Relaxed structures: Ca8Ni3Pt

A uniaxial stress strained Ca8Ni3Pt along [001]. Positive strain is tensile. Indices refer to the conventional cell of the ordered crystal (Pm). The atoms and the rest of the lattice relaxed, so that the only stress is the imposed one.

Ca8Ni3Pt (Pm), -0.8% uniaxial strain along [001], relaxed in r2SCAN (VASP):
{"group": "Pm", "cell": {"a": 5.977, "b": 4.053, "c": 14.456, "beta": 90.04}, "sites": [["Ca", "1a", 0.1295, 0, 0.8399], ["Ca", "1a", 0.371, 0, 0.0845], ["Ca", "1a", 0.6305, 0, 0.6599], ["Ca", "1a", 0.8618, 0, 0.4134], ["Ca", "1b", 0.1386, 0.5, 0.5881], ["Ca", "1b", 0.3697, 0.5, 0.3402], ["Ca", "1b", 0.6315, 0.5, 0.9123], ["Ca", "1b", 0.8719, 0.5, 0.1613], ["Ni", "1a", 0.4047, 0, 0.4872], ["Ni", "1b", 0.1191, 0.5, 0.9828], ["Ni", "1b", 0.5931, 0.5, 0.513], ["Pt", "1a", 0.8784, 0, 0.0174]]}

Ca8Ni3Pt (Pm), -0.8% uniaxial strain along [001], relaxed in PBEsol (VASP):
{"group": "Pm", "cell": {"a": 5.874, "b": 4.024, "c": 14.197, "beta": 90.02}, "sites": [["Ca", "1a", 0.1302, 0, 0.8395], ["Ca", "1a", 0.3712, 0, 0.0851], ["Ca", "1a", 0.6309, 0, 0.6594], ["Ca", "1a", 0.8635, 0, 0.4137], ["Ca", "1b", 0.1373, 0.5, 0.5878], ["Ca", "1b", 0.3697, 0.5, 0.3408], ["Ca", "1b", 0.6302, 0.5, 0.9115], ["Ca", "1b", 0.8712, 0.5, 0.1618], ["Ni", "1a", 0.3983, 0, 0.4863], ["Ni", "1b", 0.122, 0.5, 0.9821], ["Ni", "1b", 0.6003, 0.5, 0.5141], ["Pt", "1a", 0.8754, 0, 0.0179]]}

Ca8Ni3Pt (Pm), -1.6% uniaxial strain along [001], relaxed in r2SCAN (VASP):
{"group": "Pm", "cell": {"a": 5.99, "b": 4.06, "c": 14.339, "beta": 90.04}, "sites": [["Ca", "1a", 0.1304, 0, 0.8396], ["Ca", "1a", 0.3704, 0, 0.085], ["Ca", "1a", 0.6314, 0, 0.6601], ["Ca", "1a", 0.8609, 0, 0.413], ["Ca", "1b", 0.1395, 0.5, 0.5886], ["Ca", "1b", 0.3688, 0.5, 0.3399], ["Ca", "1b", 0.6322, 0.5, 0.9118], ["Ca", "1b", 0.8713, 0.5, 0.1616], ["Ni", "1a", 0.4045, 0, 0.4872], ["Ni", "1b", 0.1193, 0.5, 0.983], ["Ni", "1b", 0.5932, 0.5, 0.513], ["Pt", "1a", 0.8782, 0, 0.0172]]}

Ca8Ni3Pt (Pm), -1.6% uniaxial strain along [001], relaxed in PBEsol (VASP):
{"group": "Pm", "cell": {"a": 5.882, "b": 4.032, "c": 14.083, "beta": 90.02}, "sites": [["Ca", "1a", 0.1306, 0, 0.8392], ["Ca", "1a", 0.3706, 0, 0.0856], ["Ca", "1a", 0.6318, 0, 0.6596], ["Ca", "1a", 0.8632, 0, 0.4133], ["Ca", "1b", 0.1382, 0.5, 0.5883], ["Ca", "1b", 0.3692, 0.5, 0.3405], ["Ca", "1b", 0.6302, 0.5, 0.9111], ["Ca", "1b", 0.8707, 0.5, 0.1621], ["Ni", "1a", 0.3984, 0, 0.4863], ["Ni", "1b", 0.1216, 0.5, 0.9822], ["Ni", "1b", 0.6008, 0.5, 0.514], ["Pt", "1a", 0.8747, 0, 0.0178]]}

Ca8Ni3Pt (Pm), -2.4% uniaxial strain along [001], relaxed in r2SCAN (VASP):
{"group": "Pm", "cell": {"a": 6.0, "b": 4.067, "c": 14.223, "beta": 90.03}, "sites": [["Ca", "1a", 0.1311, 0, 0.8394], ["Ca", "1a", 0.3698, 0, 0.0854], ["Ca", "1a", 0.6324, 0, 0.6603], ["Ca", "1a", 0.8603, 0, 0.4126], ["Ca", "1b", 0.1404, 0.5, 0.589], ["Ca", "1b", 0.3681, 0.5, 0.3396], ["Ca", "1b", 0.6325, 0.5, 0.9113], ["Ca", "1b", 0.8706, 0.5, 0.1619], ["Ni", "1a", 0.4043, 0, 0.4873], ["Ni", "1b", 0.1193, 0.5, 0.9831], ["Ni", "1b", 0.5935, 0.5, 0.5129], ["Pt", "1a", 0.8777, 0, 0.0172]]}

Ca8Ni3Pt (Pm), -2.4% uniaxial strain along [001], relaxed in PBEsol (VASP):
{"group": "Pm", "cell": {"a": 5.89, "b": 4.041, "c": 13.968, "beta": 90.02}, "sites": [["Ca", "1a", 0.1314, 0, 0.839], ["Ca", "1a", 0.3701, 0, 0.086], ["Ca", "1a", 0.6326, 0, 0.6598], ["Ca", "1a", 0.8627, 0, 0.4129], ["Ca", "1b", 0.1389, 0.5, 0.5887], ["Ca", "1b", 0.3684, 0.5, 0.3402], ["Ca", "1b", 0.6306, 0.5, 0.9106], ["Ca", "1b", 0.87, 0.5, 0.1624], ["Ni", "1a", 0.3982, 0, 0.4863], ["Ni", "1b", 0.1217, 0.5, 0.9824], ["Ni", "1b", 0.6011, 0.5, 0.5139], ["Pt", "1a", 0.8743, 0, 0.0177]]}

Ca8Ni3Pt (Pm), -2.4% uniaxial strain along [001], other dimensions held, relaxed in r2SCAN (VASP):
{"group": "Pm", "cell": {"a": 5.967, "b": 4.046, "c": 14.223, "beta": 90.04}, "sites": [["Ca", "1a", 0.1304, 0, 0.8389], ["Ca", "1a", 0.3708, 0, 0.0857], ["Ca", "1a", 0.6317, 0, 0.6606], ["Ca", "1a", 0.862, 0, 0.4126], ["Ca", "1b", 0.1387, 0.5, 0.5891], ["Ca", "1b", 0.3688, 0.5, 0.3393], ["Ca", "1b", 0.631, 0.5, 0.9111], ["Ca", "1b", 0.8711, 0.5, 0.1624], ["Ni", "1a", 0.4031, 0, 0.4871], ["Ni", "1b", 0.1204, 0.5, 0.9828], ["Ni", "1b", 0.5949, 0.5, 0.5131], ["Pt", "1a", 0.8771, 0, 0.0174]]}

Ca8Ni3Pt (Pm), -2.4% uniaxial strain along [001], other dimensions held, relaxed in PBEsol (VASP):
{"group": "Pm", "cell": {"a": 5.865, "b": 4.016, "c": 13.968, "beta": 90.03}, "sites": [["Ca", "1a", 0.131, 0, 0.8385], ["Ca", "1a", 0.371, 0, 0.0863], ["Ca", "1a", 0.632, 0, 0.6602], ["Ca", "1a", 0.8639, 0, 0.4128], ["Ca", "1b", 0.1373, 0.5, 0.5888], ["Ca", "1b", 0.3688, 0.5, 0.3398], ["Ca", "1b", 0.6296, 0.5, 0.9103], ["Ca", "1b", 0.8705, 0.5, 0.163], ["Ni", "1a", 0.3969, 0, 0.4861], ["Ni", "1b", 0.1232, 0.5, 0.9821], ["Ni", "1b", 0.6018, 0.5, 0.5141], ["Pt", "1a", 0.874, 0, 0.0179]]}
